Relaxed structures: Hf7ZrC8

The amount of N in Hf7ZrC8 was varied, by putting it in place of one C atom (site 3 of 5) in cells of 32 and 16 atoms. In each cell the atoms and the lattice relaxed.

N substituting for C (site 3 of 5) in Hf7ZrC8 (C2/m), 6.25% N, relaxed in PBE (VASP):
32
Lattice="5.1979 2.3246 -0.0003 -5.1973 6.9723 -0.0001 1.0392 -2.3245 8.3163" pbc="T T T"
Zr -0.001 4.648 0
Zr -5.191 6.973 0.002
Hf 2.081 2.324 1.048
Hf -3.115 4.649 1.043
C 2.093 4.641 1.036
C -3.112 6.98 1.037
Hf -1.037 2.324 2.087
C 4.151 2.324 2.081
C -1.045 4.649 2.091
Hf -1.036 6.973 2.082
Hf 1.04 0 3.121
C 1.043 2.323 3.114
Hf 1.041 4.648 3.121
C 1.038 6.974 3.125
C 3.123 0 4.169
C -2.077 2.324 4.159
Hf 3.116 2.324 4.16
Hf -2.081 4.648 4.154
C 0.004 -0.007 5.204
Hf -0.004 2.323 5.194
C -0.002 4.656 5.207
Hf -0.001 6.973 5.189
Hf 2.075 0 6.232
C 2.092 2.318 6.227
Hf 2.079 4.649 6.232
C -3.116 4.654 6.234
N 4.139 0 7.266
C -1.052 2.324 7.27
Hf 4.155 2.332 7.275
Hf -1.038 4.64 7.273
C 1.043 -0.006 8.307
C 1.031 4.654 8.313

N substituting for C (site 3 of 5) in Hf7ZrC8 (C2/m), 12.5% N, relaxed in PBE (VASP):
16
Lattice="0 -4.6401 0 -5.1913 2.3201 0.0004 -1.0377 2.3201 -8.306" pbc="T T T"
Zr -6.221 0 -8.302
C -4.143 0 -7.28
Hf -4.15 2.32 -7.254
Hf -2.073 0 -6.224
C -2.084 2.32 -6.227
Hf -5.191 0 -5.188
C -5.19 2.32 -5.19
Hf -3.118 2.32 -4.154
C -3.109 0 -4.141
C -1.036 -2.32 -3.097
Hf -1.041 0 -3.128
C -4.14 -2.32 -2.077
Hf -4.158 0 -2.083
Hf -2.077 -2.32 -1.041
N -2.095 0 -1.048
C -0.007 -2.32 -0.011
